Relaxed structures: K2CuBr3

In K2CuBr3, one Br atom in 24 (site 1 of 3) was replaced by Se or I. All runs used one cell of 48 atoms, in which the atoms and the lattice relaxed.

K2CuBr3 (Pnma), relaxed in r2SCAN+D4:
{"group": "Pnma", "cell": {"a": 12.538, "b": 4.284, "c": 13.145}, "sites": [["Br", "4c", 0.0586, 0.25, 0.3622], ["Br", "4c", 0.1314, 0.75, 0.9475], ["Br", "4c", 0.2237, 0.25, 0.7098], ["Cu", "4c", 0.2445, 0.25, 0.3041], ["K", "4c", 0.0134, 0.75, 0.1774], ["K", "4c", 0.1771, 0.75, 0.5166]]}

Se substituting for Br (site 1 of 3) in K2CuBr3 (Pnma), 1 in 24, spin-polarized, relaxed in r2SCAN:
48
Lattice="0 -8.5961 0 12.65 0 -0.0177 -0.0184 4.298 13.2669" pbc="T T T"
K 8.561 -7.522 0.208
K 8.559 -3.224 0.211
Br 1.681 -7.522 0.686
Br 1.692 -3.224 0.687
Br 5.575 -7.522 1.8
Br 5.583 -3.224 1.823
K 12.513 -5.362 2.322
K 12.513 -1.085 2.322
Cu 3.243 -7.522 2.571
Cu 3.248 -3.224 2.58
Br 9.203 -5.378 2.775
Br 9.203 -1.069 2.775
Br 2.847 -5.374 3.819
Br 2.847 -1.073 3.819
Cu 9.534 -3.224 3.984
K 6.176 -5.392 4.275
K 6.176 -1.055 4.275
Cu 9.386 1.075 4.283
Br 11.862 1.075 4.708
Br 11.888 -3.224 4.777
Br 8.016 -3.224 5.898
Se 7.957 1.075 6.019
K 2.211 -3.224 6.39
K 2.213 1.075 6.385
K 10.403 -5.374 6.853
K 10.403 -1.073 6.853
Br 4.606 -5.362 7.329
Br 4.606 -1.085 7.329
Br 0.733 -5.375 8.466
Br 0.733 -1.072 8.466
K 6.474 -3.224 8.947
K 6.465 1.075 8.949
Cu 3.073 -5.37 9.219
Cu 3.073 -1.077 9.219
Br 9.793 -3.224 9.433
Br 9.798 1.075 9.445
Br 3.473 -3.224 10.467
Br 3.465 1.075 10.465
Cu 9.413 -1.063 10.67
Cu 9.413 3.212 10.67
K 0.155 -3.224 10.908
K 0.155 1.075 10.914
Br 7.068 -1.078 11.415
Br 7.068 3.227 11.415
Br 10.97 -1.077 12.549
Br 10.97 3.226 12.549
K 4.083 -1.073 13.03
K 4.083 3.222 13.03

Se substituting for Br (site 1 of 3) in K2CuBr3 (Pnma), 1 in 24, spin-polarized, relaxed in PBEsol:
48
Lattice="0 -8.4762 0 12.5287 0 -0.0186 -0.0194 4.2381 13.1456" pbc="T T T"
K 8.481 -7.417 0.2
K 8.477 -3.179 0.209
Br 1.671 -7.417 0.673
Br 1.681 -3.179 0.675
Br 5.523 -7.417 1.781
Br 5.532 -3.179 1.807
K 12.404 -5.288 2.308
K 12.404 -1.069 2.308
Cu 3.215 -7.417 2.541
Cu 3.22 -3.179 2.55
Br 9.129 -5.308 2.767
Br 9.129 -1.049 2.767
Br 2.833 -5.299 3.773
Br 2.833 -1.058 3.773
Cu 9.45 -3.179 3.954
K 6.128 -5.321 4.229
K 6.128 -1.036 4.229
Cu 9.298 1.06 4.236
Br 11.778 -3.179 4.733
Br 11.749 1.06 4.665
Br 7.946 -3.179 5.848
Se 7.882 1.06 5.984
K 2.193 -3.179 6.335
K 2.193 1.06 6.331
K 10.305 -5.3 6.78
K 10.305 -1.057 6.78
Br 4.557 -5.289 7.255
Br 4.557 -1.069 7.255
Br 0.722 -5.3 8.385
Br 0.722 -1.057 8.385
K 6.403 -3.179 8.871
K 6.388 1.06 8.876
Cu 3.037 -5.293 9.129
Cu 3.037 -1.064 9.129
Br 9.687 -3.179 9.357
Br 9.682 1.06 9.361
Br 3.427 -3.179 10.359
Br 3.418 1.06 10.356
Cu 9.315 -1.048 10.576
Cu 9.315 3.167 10.576
K 0.143 -3.179 10.801
K 0.141 1.06 10.803
Br 6.996 -1.063 11.313
Br 6.996 3.182 11.313
Br 10.857 -1.06 12.438
Br 10.857 3.179 12.438
K 4.04 -1.057 12.915
K 4.04 3.176 12.915

Se substituting for Br (site 1 of 3) in K2CuBr3 (Pnma), 1 in 24, spin-polarized, relaxed in r2SCAN+D4:
48
Lattice="0 -8.54 0 12.5583 0 -0.0169 -0.0176 4.27 13.2038" pbc="T T T"
K 8.5 -7.472 0.202
K 8.498 -3.202 0.207
Br 1.664 -7.472 0.674
Br 1.674 -3.202 0.675
Br 5.547 -7.472 1.793
Br 5.555 -3.202 1.816
K 12.415 -5.328 2.31
K 12.415 -1.077 2.31
Cu 3.218 -7.472 2.564
Cu 3.222 -3.202 2.573
Br 9.126 -5.347 2.751
Br 9.126 -1.058 2.751
Br 2.813 -5.339 3.813
Br 2.813 -1.066 3.813
Cu 9.462 -3.202 3.961
K 6.121 -5.356 4.259
K 6.121 -1.049 4.259
Cu 9.303 1.067 4.254
Br 11.781 1.067 4.693
Br 11.812 -3.202 4.755
Br 7.951 -3.202 5.876
Se 7.891 1.067 6.004
K 2.195 -3.202 6.361
K 2.195 1.067 6.358
K 10.332 -5.338 6.817
K 10.332 -1.067 6.817
Br 4.582 -5.327 7.284
Br 4.582 -1.078 7.284
Br 0.719 -5.34 8.423
Br 0.719 -1.065 8.423
K 6.436 -3.202 8.902
K 6.418 1.067 8.917
Cu 3.056 -5.332 9.179
Cu 3.056 -1.073 9.179
Br 9.733 -3.202 9.375
Br 9.737 1.067 9.387
Br 3.463 -3.202 10.428
Br 3.454 1.067 10.425
Cu 9.347 -1.056 10.613
Cu 9.347 3.191 10.613
K 0.163 -3.202 10.857
K 0.163 1.067 10.863
Br 7.007 -1.072 11.366
Br 7.007 3.207 11.366
Br 10.898 -1.07 12.496
Br 10.898 3.205 12.496
K 4.055 -1.065 12.973
K 4.055 3.2 12.973

I substituting for Br (site 1 of 3) in K2CuBr3 (Pnma), 1 in 24, relaxed in r2SCAN:
48
Lattice="0 -8.6315 0 12.6831 0 0.0065 0.0067 4.3157 13.2791" pbc="T T T"
K 8.596 -7.553 0.246
K 8.607 -3.237 0.216
Br 1.674 -7.553 0.709
Br 1.666 -3.237 0.7
Br 5.572 -7.553 1.827
Br 5.557 -3.237 1.763
K 12.527 -5.394 2.356
K 12.527 -1.08 2.356
Cu 3.24 -7.553 2.589
Cu 3.23 -3.237 2.58
Br 9.213 -5.387 2.783
Br 9.213 -1.087 2.783
Br 2.847 -5.388 3.831
Br 2.847 -1.086 3.831
Cu 9.603 -3.237 4.042
Cu 9.623 1.079 4.043
K 6.142 -5.319 4.204
K 6.142 -1.154 4.204
Br 11.946 -3.237 4.798
Br 11.959 1.079 4.798
Br 8.039 -3.237 5.916
I 7.953 1.079 6.002
K 2.254 -3.237 6.42
K 2.269 1.079 6.418
K 10.516 -5.357 6.897
K 10.516 -1.117 6.897
Br 4.658 -5.39 7.36
Br 4.658 -1.083 7.36
Br 0.767 -5.394 8.481
Br 0.767 -1.079 8.481
K 6.519 -3.237 8.983
K 6.437 1.079 9.131
Cu 3.105 -5.387 9.238
Cu 3.105 -1.086 9.238
Br 9.838 -3.237 9.455
Br 9.837 1.079 9.487
Br 3.497 -3.237 10.486
Br 3.456 1.079 10.494
Cu 9.447 -1.082 10.704
Cu 9.447 3.239 10.704
K 0.168 -3.237 10.924
K 0.146 1.079 10.927
Br 7.11 -1.103 11.474
Br 7.11 3.261 11.474
Br 11.02 -1.091 12.58
Br 11.02 3.249 12.58
K 4.084 -1.091 13.041
K 4.084 3.249 13.041

I substituting for Br (site 1 of 3) in K2CuBr3 (Pnma), 1 in 24, relaxed in PBEsol:
48
Lattice="0 -8.5142 0 12.5527 0 0.0087 0.009 4.2571 13.1532" pbc="T T T"
K 8.513 -7.45 0.245
K 8.522 -3.193 0.213
Br 1.66 -7.45 0.699
Br 1.653 -3.193 0.69
Br 5.501 -3.193 1.744
Br 5.516 -7.45 1.806
K 12.408 -5.321 2.345
K 12.408 -1.065 2.345
Cu 3.202 -3.193 2.548
Cu 3.21 -7.45 2.558
Br 9.132 -5.316 2.773
Br 9.132 -1.069 2.773
Br 2.829 -5.315 3.785
Br 2.829 -1.07 3.785
Cu 9.513 -3.193 4.015
Cu 9.526 1.064 4.015
K 6.088 -5.25 4.156
K 6.088 -1.135 4.156
Br 11.828 -3.193 4.756
Br 11.836 1.064 4.761
Br 7.96 -3.193 5.863
I 7.869 1.064 5.956
K 2.242 -3.193 6.366
K 2.251 1.064 6.362
K 10.403 -5.284 6.827
K 10.403 -1.102 6.827
Br 4.614 -5.322 7.288
Br 4.614 -1.064 7.288
Br 0.759 -5.321 8.397
Br 0.759 -1.065 8.397
K 6.446 -3.193 8.908
Cu 3.071 -5.317 9.142
Cu 3.071 -1.069 9.142
K 6.365 1.064 9.056
Br 9.728 -3.193 9.377
Br 9.72 1.064 9.403
Br 3.452 -3.193 10.374
Br 3.407 1.064 10.385
Cu 9.348 -1.068 10.611
Cu 9.348 3.196 10.611
K 0.16 -3.193 10.811
K 0.133 1.064 10.811
Br 7.038 -1.091 11.372
Br 7.038 3.219 11.372
Br 10.905 -1.076 12.466
Br 10.905 3.204 12.466
K 4.04 -1.077 12.919
K 4.04 3.205 12.919

I substituting for Br (site 1 of 3) in K2CuBr3 (Pnma), 1 in 24, relaxed in r2SCAN+D4:
48
Lattice="0 -8.5776 0 12.5913 0 0.0099 0.0103 4.2888 13.2111" pbc="T T T"
K 8.531 -7.505 0.246
K 8.544 -3.217 0.212
Br 1.656 -7.505 0.698
Br 1.648 -3.217 0.689
Br 5.543 -7.505 1.819
Br 5.529 -3.217 1.754
K 12.429 -5.36 2.345
K 12.429 -1.073 2.345
Cu 3.214 -7.505 2.585
Cu 3.206 -3.217 2.571
Br 9.133 -5.353 2.76
Br 9.133 -1.08 2.76
Br 2.814 -5.355 3.824
Br 2.814 -1.079 3.824
Cu 9.532 -3.217 4.022
Cu 9.552 1.072 4.015
K 6.089 -5.284 4.19
K 6.089 -1.149 4.19
Br 11.871 -3.217 4.777
Br 11.883 1.072 4.78
Br 7.975 -3.217 5.898
I 7.89 1.072 5.979
K 2.242 -3.217 6.393
K 2.254 1.072 6.387
K 10.441 -5.325 6.86
K 10.441 -1.108 6.86
Br 4.635 -5.357 7.314
Br 4.635 -1.076 7.314
Br 0.756 -5.361 8.436
Br 0.756 -1.072 8.436
K 6.482 -3.217 8.937
K 6.402 1.072 9.084
Cu 3.09 -5.357 9.197
Cu 3.09 -1.076 9.197
Br 9.782 -3.217 9.397
Br 9.779 1.072 9.429
Br 3.488 -3.217 10.442
Br 3.446 1.072 10.454
Cu 9.383 -1.077 10.646
Cu 9.383 3.222 10.646
K 0.18 -3.217 10.87
K 0.155 1.072 10.871
Br 7.05 -1.098 11.42
Br 7.05 3.242 11.42
Br 10.95 -1.084 12.526
Br 10.95 3.229 12.526
K 4.06 -1.086 12.979
K 4.06 3.23 12.979
